Relaxed structures: WTiO4

Shear strain was applied to WTiO4 between [100] and [001]. The strain is the decrease of the right angle between them, in hundredths of a radian. Indices refer to the conventional cell of the ordered crystal (Cmmm). On the tetragonal axes of the simpler crystal in which Ti and W aren't told apart, [001] is of the type <001> and [100] is of the type <110>. Only the atoms relaxed in the strained cells.

WTiO4 (Cmmm), +1.2% shear strain between [100] and [001], relaxed in PBE:
{"group": "C2/m", "cell": {"a": 6.676, "b": 6.917, "c": 2.87, "beta": 90.69}, "sites": [["O", "4h", 0, 0.2924, 0.5], ["O", "4i", 0.2052, 0, 0.0031], ["Ti", "2c", 0, 0, 0.5], ["W", "2b", 0, 0.5, 0]]}

WTiO4 (Cmmm), +2.4% shear strain between [100] and [001], relaxed in PBE:
{"group": "C2/m", "cell": {"a": 6.676, "b": 6.917, "c": 2.87, "beta": 91.38}, "sites": [["O", "4h", 0, 0.2924, 0.5], ["O", "4i", 0.2052, 0, 0.0063], ["Ti", "2c", 0, 0, 0.5], ["W", "2b", 0, 0.5, 0]]}

WTiO4 (Cmmm), +3.6% shear strain between [100] and [001], relaxed in PBE:
{"group": "C2/m", "cell": {"a": 6.677, "b": 6.917, "c": 2.87, "beta": 92.06}, "sites": [["O", "4h", 0, 0.2924, 0.5], ["O", "4i", 0.2052, 0, 0.0095], ["Ti", "2c", 0, 0, 0.5], ["W", "2b", 0, 0.5, 0]]}
